Relaxed structures: Ba5SnS6

Biaxial strain was applied to Ba5SnS6 in the (100) plane. Positive strain is tensile. Indices refer to the conventional cell of the ordered crystal (C2/m). On the cubic axes of the simpler crystal in which Sn and Ba aren't told apart, (100) is of the type {111}. The atoms and the rest of the lattice relaxed, so that the only stress is the imposed one.

Ba5SnS6 (C2/m), relaxed in PBEsol (VASP):
{"group": "C2/m", "cell": {"a": 7.651, "b": 13.248, "c": 7.645, "beta": 109.48}, "sites": [["Ba", "2a", 0, 0, 0], ["Ba", "4g", 0, 0.3342, 0], ["Ba", "4h", 0, 0.1668, 0.5], ["S", "4i", 0.2419, 0.5, 0.2556], ["S", "8j", 0.2432, 0.3383, 0.7445], ["Sn", "2d", 0, 0.5, 0.5]]}

Ba5SnS6 (C2/m), relaxed in r2SCAN (VASP):
{"group": "C2/m", "cell": {"a": 7.759, "b": 13.436, "c": 7.752, "beta": 109.48}, "sites": [["Ba", "2a", 0, 0, 0], ["Ba", "4g", 0, 0.3344, 0], ["Ba", "4h", 0, 0.1669, 0.5], ["S", "4i", 0.2418, 0.5, 0.2561], ["S", "8j", 0.2432, 0.3384, 0.7447], ["Sn", "2d", 0, 0.5, 0.5]]}

Ba5SnS6 (C2/m), -3% biaxial strain in the (100) plane, relaxed in HSE06 (VASP):
{"group": "C2/m", "cell": {"a": 7.906, "b": 13.006, "c": 7.501, "beta": 108.48}, "sites": [["Ba", "2a", 0, 0, 0], ["Ba", "4g", 0, 0.3346, 0], ["Ba", "4h", 0, 0.1677, 0.5], ["S", "4i", 0.2424, 0.5, 0.2572], ["S", "8j", 0.2431, 0.3389, 0.7445], ["Sn", "2d", 0, 0.5, 0.5]]}

Ba5SnS6 (C2/m), -3% biaxial strain in the (100) plane, relaxed in PBEsol (VASP):
{"group": "C2/m", "cell": {"a": 7.837, "b": 12.85, "c": 7.415, "beta": 108.41}, "sites": [["Ba", "2a", 0, 0, 0], ["Ba", "4g", 0, 0.3342, 0], ["Ba", "4h", 0, 0.1677, 0.5], ["S", "4i", 0.2427, 0.5, 0.2566], ["S", "8j", 0.2434, 0.3387, 0.7444], ["Sn", "2d", 0, 0.5, 0.5]]}

Ba5SnS6 (C2/m), -3% biaxial strain in the (100) plane, relaxed in r2SCAN (VASP):
{"group": "C2/m", "cell": {"a": 7.935, "b": 13.033, "c": 7.519, "beta": 108.44}, "sites": [["Ba", "2a", 0, 0, 0], ["Ba", "4g", 0, 0.3345, 0], ["Ba", "4h", 0, 0.1678, 0.5], ["S", "4i", 0.2426, 0.5, 0.2571], ["S", "8j", 0.2433, 0.3388, 0.7446], ["Sn", "2d", 0, 0.5, 0.5]]}

Ba5SnS6 (C2/m), -1.5% biaxial strain in the (100) plane, relaxed in HSE06 (VASP):
{"group": "C2/m", "cell": {"a": 7.823, "b": 13.207, "c": 7.617, "beta": 108.98}, "sites": [["Ba", "2a", 0, 0, 0], ["Ba", "4g", 0, 0.3346, 0], ["Ba", "4h", 0, 0.1673, 0.5], ["S", "4i", 0.242, 0.5, 0.2568], ["S", "8j", 0.243, 0.3387, 0.7445], ["Sn", "2d", 0, 0.5, 0.5]]}

Ba5SnS6 (C2/m), -1.5% biaxial strain in the (100) plane, relaxed in PBEsol (VASP):
{"group": "C2/m", "cell": {"a": 7.745, "b": 13.049, "c": 7.53, "beta": 108.94}, "sites": [["Ba", "2a", 0, 0, 0], ["Ba", "4g", 0, 0.3342, 0], ["Ba", "4h", 0, 0.1673, 0.5], ["S", "4i", 0.2423, 0.5, 0.2561], ["S", "8j", 0.2432, 0.3385, 0.7444], ["Sn", "2d", 0, 0.5, 0.5]]}

Ba5SnS6 (C2/m), -1.5% biaxial strain in the (100) plane, relaxed in r2SCAN (VASP):
{"group": "C2/m", "cell": {"a": 7.848, "b": 13.234, "c": 7.635, "beta": 108.95}, "sites": [["Ba", "2a", 0, 0, 0], ["Ba", "4g", 0, 0.3344, 0], ["Ba", "4h", 0, 0.1673, 0.5], ["S", "4i", 0.2422, 0.5, 0.2566], ["S", "8j", 0.2432, 0.3386, 0.7446], ["Sn", "2d", 0, 0.5, 0.5]]}

Ba5SnS6 (C2/m), +1.5% biaxial strain in the (100) plane, relaxed in HSE06 (VASP):
{"group": "C2/m", "cell": {"a": 7.651, "b": 13.609, "c": 7.849, "beta": 110.02}, "sites": [["Ba", "2a", 0, 0, 0], ["Ba", "4g", 0, 0.3347, 0], ["Ba", "4h", 0, 0.1665, 0.5], ["S", "4i", 0.2413, 0.5, 0.2561], ["S", "8j", 0.2432, 0.3384, 0.7447], ["Sn", "2d", 0, 0.5, 0.5]]}

Ba5SnS6 (C2/m), +1.5% biaxial strain in the (100) plane, relaxed in PBEsol (VASP):
{"group": "C2/m", "cell": {"a": 7.556, "b": 13.446, "c": 7.759, "beta": 110.04}, "sites": [["Ba", "2a", 0, 0, 0], ["Ba", "4g", 0, 0.3342, 0], ["Ba", "4h", 0, 0.1664, 0.5], ["S", "4i", 0.2414, 0.5, 0.2552], ["S", "8j", 0.2432, 0.3382, 0.7446], ["Sn", "2d", 0, 0.5, 0.5]]}

Ba5SnS6 (C2/m), +1.5% biaxial strain in the (100) plane, relaxed in r2SCAN (VASP):
{"group": "C2/m", "cell": {"a": 7.668, "b": 13.637, "c": 7.868, "beta": 110.02}, "sites": [["Ba", "2a", 0, 0, 0], ["Ba", "4g", 0, 0.3345, 0], ["Ba", "4h", 0, 0.1664, 0.5], ["S", "4i", 0.2415, 0.5, 0.2557], ["S", "8j", 0.2433, 0.3382, 0.7448], ["Sn", "2d", 0, 0.5, 0.5]]}

Ba5SnS6 (C2/m), +3% biaxial strain in the (100) plane, relaxed in HSE06 (VASP):
{"group": "C2/m", "cell": {"a": 7.563, "b": 13.81, "c": 7.965, "beta": 110.57}, "sites": [["Ba", "2a", 0, 0, 0], ["Ba", "4g", 0, 0.3348, 0], ["Ba", "4h", 0, 0.1661, 0.5], ["S", "4i", 0.2409, 0.5, 0.2558], ["S", "8j", 0.2433, 0.3382, 0.7449], ["Sn", "2d", 0, 0.5, 0.5]]}

Ba5SnS6 (C2/m), +3% biaxial strain in the (100) plane, relaxed in PBEsol (VASP):
{"group": "C2/m", "cell": {"a": 7.456, "b": 13.645, "c": 7.874, "beta": 110.63}, "sites": [["Ba", "2a", 0, 0, 0], ["Ba", "4g", 0, 0.3342, 0], ["Ba", "4h", 0, 0.1658, 0.5], ["S", "4i", 0.241, 0.5, 0.2548], ["S", "8j", 0.2433, 0.338, 0.7447], ["Sn", "2d", 0, 0.5, 0.5]]}

Ba5SnS6 (C2/m), +3% biaxial strain in the (100) plane, relaxed in r2SCAN (VASP):
{"group": "C2/m", "cell": {"a": 7.575, "b": 13.839, "c": 7.984, "beta": 110.58}, "sites": [["Ba", "2a", 0, 0, 0], ["Ba", "4g", 0, 0.3345, 0], ["Ba", "4h", 0, 0.1659, 0.5], ["S", "4i", 0.241, 0.5, 0.2553], ["S", "8j", 0.2434, 0.338, 0.745], ["Sn", "2d", 0, 0.5, 0.5]]}

Ba5SnS6 (C2/m), +3% biaxial strain in the (100) plane, other dimensions held, relaxed in HSE06 (VASP):
{"group": "C2/m", "cell": {"a": 7.764, "b": 13.81, "c": 7.965, "beta": 110.03}, "sites": [["Ba", "2a", 0, 0, 0], ["Ba", "4g", 0, 0.3355, 0], ["Ba", "4h", 0, 0.1666, 0.5], ["S", "4i", 0.2416, 0.5, 0.2561], ["S", "8j", 0.2434, 0.3383, 0.7451], ["Sn", "2d", 0, 0.5, 0.5]]}

Ba5SnS6 (C2/m), +3% biaxial strain in the (100) plane, other dimensions held, relaxed in PBEsol (VASP):
{"group": "C2/m", "cell": {"a": 7.677, "b": 13.645, "c": 7.874, "beta": 110.02}, "sites": [["Ba", "2a", 0, 0, 0], ["Ba", "4g", 0, 0.3351, 0], ["Ba", "4h", 0, 0.1665, 0.5], ["S", "4i", 0.242, 0.5, 0.2553], ["S", "8j", 0.2436, 0.338, 0.7451], ["Sn", "2d", 0, 0.5, 0.5]]}

Ba5SnS6 (C2/m), +3% biaxial strain in the (100) plane, other dimensions held, relaxed in r2SCAN (VASP):
{"group": "C2/m", "cell": {"a": 7.785, "b": 13.839, "c": 7.984, "beta": 110.02}, "sites": [["Ba", "2a", 0, 0, 0], ["Ba", "4g", 0, 0.3352, 0], ["Ba", "4h", 0, 0.1665, 0.5], ["S", "4i", 0.242, 0.5, 0.2556], ["S", "8j", 0.2437, 0.338, 0.7453], ["Sn", "2d", 0, 0.5, 0.5]]}
